Tetragonal WRh5Al4 from first principles

WRh5Al4 was derived from WRu5Al4 (P4/mmm) by replacing Ru by Rh.

Method
r2SCAN: meta-GGA DFT (our DFT code), gave the structure
HSE06: hybrid DFT (our DFT code), at the r2SCAN geometry
PBEsol: plane-wave DFT (our DFT code), relaxed for itself
SevenNet-l3i5: machine-learned potential, relaxed for itself

Computing times, on virtual CPUs of a shared AMD EPYC server
Method | k-points | One run
r2SCAN (our DFT code) | 11×11×2 | 43 s on 1 CPU
r2SCAN (VASP) | 11×11×2 | not given
PBEsol (our DFT code) | 11×11×2 | 26 s on 1 CPU
OFR2 (VASP) | 11×11×2 | not given
HSE06 (our DFT code) | 10×10×2 | 57 s on 4 CPUs
SevenNet-l3i5 | n/a | under 1 s on 1 CPU
One run is the wall time to compute the 10-atom cell from scratch, at fixed geometry with those k-points, plus any analysis of its bands, orbitals and charges, which differs between methods.

HSE06 tends to make a metal's bands too wide and its moments too large, so a GGA is often nearer to measurement. The density of states is a broadened average over interpolated bands, and can be 20% or more from the value at the Fermi level itself.

Structure
data_WRh5Al4
_symmetry_space_group_name_H-M 'P4/mmm'
_symmetry_Int_Tables_number 123
_cell_length_a 2.909
_cell_length_b 2.909
_cell_length_c 15.895
_cell_angle_alpha 90
_cell_angle_beta 90
_cell_angle_gamma 90
loop_
_atom_site_label
_atom_site_fract_x
_atom_site_fract_y
_atom_site_fract_z
Al1 0 0 0.212
Al2 0 0 0.4042
Rh1 0.5 0.5 0.5
Rh2 0.5 0.5 0.1164
Rh3 0.5 0.5 0.3096
W1 0 0 0

Properties
Property | r2SCAN | HSE06 | PBEsol | SevenNet-l3i5
Formation energy (eV/atom) | −0.941 | n/a | −0.886 | −0.883
Volume per atom (Å³) | 13.45 | n/a | 13.35 | 13.93
Bulk modulus (GPa) | n/a | n/a | 234 | 208
Density of states at E_F (states/eV per atom) | 0.26 | 0.19 | 0.30 | n/a
Shear modulus (GPa) | n/a | n/a | 128 | 66
Debye temperature from elasticity (K) | n/a | n/a | 498 | 366
Highest phonon at Γ (cm⁻¹) | n/a | n/a | 410 | 370

It has no band gap in r2SCAN, and the states at the Fermi level are mainly Rh d. It has none in HSE06 either.

Stability
At 0 K, PBEsol finds an imaginary vibration in a supercell of 320 atoms, which may only come from too few k-points.